Monoclinic Ba2SrTl2AsP3 from first principles

This crystal was modelled from Ba2SrIn2As4 (C2/m) by replacing 75% of the As by P in an ordered pattern, then replacing In by Tl.

r2SCAN: meta-GGA DFT (our DFT code), gave the structure
PBEsol: plane-wave DFT (our DFT code), relaxed for itself
SevenNet-0: machine-learned potential, relaxed for itself
MS1: meta-GGA DFT (VASP), at the r2SCAN geometry

Computing times, on virtual CPUs of a shared Intel Xeon server
Method | k-points | One run
r2SCAN (our DFT code) | 8×5×8 | 3.3 min on 2 CPUs
r2SCAN (VASP) | 8×5×8 | not given
PBEsol (our DFT code) | 8×5×8 | 4 min on 1 CPU
MS1 (VASP) | 8×5×8 | not given
r2SCAN+D3(BJ) (our DFT code) | 8×5×8 | 1.8 min on 2 CPUs
HSE06 (our DFT code) | 8×5×8 | 96 s on 12 CPUs
SevenNet-0 | n/a | under 1 s on 1 CPU
One run is the wall time to compute the 9-atom cell from scratch, at fixed geometry with those k-points, plus any analysis of its bands, orbitals and charges, which differs between methods.

Spin-orbit coupling is left out of the properties listed below, though the crystal holds Tl. The formation energy's elemental references include orthorhombic P. MS1 is a meta-GGA “made simple”, with one fitted parameter. MS1 typically makes a semiconductor's gap 0.6 eV too narrow. The density of states is a broadened average over interpolated bands, and can be 20% or more from the value at the Fermi level itself.

Band gap (eV): r2SCAN gives 0.00, PBEsol gives 0.00, MS1 gives 0.10
Formation energy (eV/atom): r2SCAN gives −0.814, PBEsol gives −0.686, SevenNet-0 gives −0.698
Volume per atom (Å³): r2SCAN gives 29.31, PBEsol gives 27.91, SevenNet-0 gives 29.42
Bulk modulus (GPa): SevenNet-0 gives 33
Density of states at E_F (states/eV per atom): r2SCAN gives 0.06, PBEsol gives 0.15

It has no band gap in r2SCAN.

At 0 K, SevenNet-0 finds no imaginary vibration in a supercell of 72 atoms.

The crystal is monoclinic (Cm). Its primitive cell in POSCAR format:
Ba2SrTl2AsP3
1.0
0 4.5254 0
-2.2746 0 6.8737
8.3932 -2.2627 0.2592
P As Sr Tl Ba
3 1 1 2 2
Direct
0.2246 0.2374 0.4491
0.7973 0.8076 0.5945
0.4899 0.2844 0.9798
0.5096 0.6279 0.0192
0.9908 0.9794 0.9817
0.3308 0.0223 0.6615
0.6472 0.0355 0.2944
0.1445 0.5804 0.289
0.8654 0.425 0.7307